Relaxed structures: Ir7Ni

In Ir7Ni, one Ni atom in 4 was replaced by Zn or Pt. All runs used one cell of 32 atoms, in which the atoms and the lattice relaxed.

Zn substituting for Ni in Ir7Ni (Fm-3m), 1 in 4, spin-polarized, relaxed in PBEsol:
{"group": "Pm-3m", "cell": {"a": 7.613}, "sites": [["Ir", "1b", 0.5, 0.5, 0.5], ["Ir", "3d", 0, 0, 0.5], ["Ir", "12i", 0, 0.2523, 0.2523], ["Ir", "12j", 0.2501, 0.2501, 0.5], ["Ni", "3c", 0, 0.5, 0.5], ["Zn", "1a", 0, 0, 0]]}

Zn substituting for Ni in Ir7Ni (Fm-3m), 1 in 4, spin-polarized, relaxed in r2SCAN (doubtful):
{"group": "Pm-3m", "cell": {"a": 7.645}, "sites": [["Ir", "1b", 0.5, 0.5, 0.5], ["Ir", "3d", 0, 0, 0.5], ["Ir", "12i", 0, 0.2522, 0.2522], ["Ir", "12j", 0.2502, 0.2502, 0.5], ["Ni", "3c", 0, 0.5, 0.5], ["Zn", "1a", 0, 0, 0]]}

Pt substituting for Ni in Ir7Ni (Fm-3m), 1 in 4, spin-polarized, relaxed in PBEsol:
{"group": "Pm-3m", "cell": {"a": 7.618}, "sites": [["Ir", "1b", 0.5, 0.5, 0.5], ["Ir", "3d", 0, 0, 0.5], ["Ir", "12i", 0, 0.2525, 0.2525], ["Ir", "12j", 0.2501, 0.2501, 0.5], ["Ni", "3c", 0, 0.5, 0.5], ["Pt", "1a", 0, 0, 0]]}

Pt substituting for Ni in Ir7Ni (Fm-3m), 1 in 4, spin-polarized, relaxed in r2SCAN (doubtful):
{"group": "Pm-3m", "cell": {"a": 7.654}, "sites": [["Ir", "1b", 0.5, 0.5, 0.5], ["Ir", "3d", 0, 0, 0.5], ["Ir", "12i", 0, 0.2528, 0.2528], ["Ir", "12j", 0.2502, 0.2502, 0.5], ["Ni", "3c", 0, 0.5, 0.5], ["Pt", "1a", 0, 0, 0]]}
